Relaxed structures: MgZn3O4

One point defect at a time was put into MgZn3O4: O vacancy (site 4 of 4); Mg vacancy; O interstitial. The perfect cell has 32 atoms. Its lattice was held, and the atoms relaxed.

MgZn3O4 (P3m1), relaxed in LDA (VASP):
{"group": "P3m1", "cell": {"a": 3.213, "c": 10.248}, "sites": [["Mg", "1a", 0, 0, 0.7526], ["O", "1a", 0, 0, 0.0586], ["O", "1a", 0, 0, 0.5611], ["O", "1c", "2/3", "1/3", 0.3092], ["O", "1c", "2/3", "1/3", 0.8083], ["Zn", "1a", 0, 0, 0.2501], ["Zn", "1c", "2/3", "1/3", 0.5005], ["Zn", "1c", "2/3", "1/3", 0.999]]}

A neutral O vacancy (site 4 of 4) in MgZn3O4 (P3m1), 32-atom cell, relaxed in LDA (VASP):
{"group": "P3m1", "cell": {"a": 6.426, "c": 10.248}, "sites": [["Mg", "1c", "2/3", "1/3", 0.2434], ["Mg", "3d", 0.1656, 0.3313, 0.2509], ["O", "1a", 0, 0, 0.1908], ["O", "1c", "2/3", "1/3", 0.4362], ["O", "1c", "2/3", "1/3", 0.9432], ["O", "3d", 0.0018, 0.5009, 0.6918], ["O", "3d", 0.0032, 0.5016, 0.1906], ["O", "3d", 0.1624, 0.3249, 0.4443], ["O", "3d", 0.1651, 0.3303, 0.9346], ["Zn", "1a", 0, 0, 0.0011], ["Zn", "1a", 0, 0, 0.5288], ["Zn", "1c", "2/3", "1/3", 0.7513], ["Zn", "3d", 0.0039, 0.502, 0.998], ["Zn", "3d", 0.1548, 0.3095, 0.7421], ["Zn", "3d", 0.5007, 0.0013, 0.4999]]}

A neutral Mg vacancy in MgZn3O4 (P3m1), 32-atom cell, spin-polarized, relaxed in LDA (VASP):
{"group": "P3m1", "cell": {"a": 6.426, "c": 10.248}, "sites": [["Mg", "3d", 0.3381, 0.169, 0.2497], ["O", "1b", "1/3", "2/3", 0.4596], ["O", "1b", "1/3", "2/3", 0.9354], ["O", "1c", "2/3", "1/3", 0.1912], ["O", "1c", "2/3", "1/3", 0.6915], ["O", "3d", 0.1527, 0.3054, 0.1853], ["O", "3d", 0.1652, 0.3304, 0.6902], ["O", "3d", 0.3335, 0.1668, 0.9395], ["O", "3d", 0.3341, 0.167, 0.4417], ["Zn", "1b", "1/3", "2/3", 0.7438], ["Zn", "1c", "2/3", "1/3", 0.0017], ["Zn", "1c", "2/3", "1/3", 0.5011], ["Zn", "3d", 0.1675, 0.3349, 0.4964], ["Zn", "3d", 0.1693, 0.3386, 0.0039], ["Zn", "3d", 0.3326, 0.1663, 0.7503]]}

A neutral O interstitial in MgZn3O4 (P3m1), 32-atom cell, relaxed in LDA (VASP):
33
Lattice="6.4263 0 0 -3.2132 5.5654 0 0 0 10.2475" pbc="T T T"
Zn -0.039 3.737 0.052
O 4.751 0.945 1.913
O 1.604 0.975 1.911
O 3.152 3.715 1.913
O -0.055 3.727 1.99
Mg 6.403 0.035 2.407
Mg 3.165 0.022 2.54
Mg 1.56 2.803 2.54
Mg 4.756 2.795 2.546
O -0.085 0.873 4.248
O -2.542 5.129 4.248
O 3.305 0.048 4.502
O -1.607 2.831 4.509
O 1.652 2.911 4.502
Zn 1.782 1.078 5.15
Zn -0.01 3.753 5.082
Zn 4.731 1.046 5.24
Zn 3.23 3.647 5.24
O -0.028 3.743 7.047
O 1.597 0.971 7.07
O 4.801 0.961 7.15
O 3.19 3.75 7.15
Zn 3.184 0.007 7.698
Zn 0.003 0.051 7.714
Zn -1.604 2.833 7.723
Zn 1.556 2.827 7.698
O 3.176 0.006 9.631
O 1.551 2.82 9.631
O 6.401 0.034 9.656
O 4.793 2.816 9.653
Zn 1.595 0.969 10.238
Zn 4.771 0.954 10.238
Zn 3.17 3.728 10.238
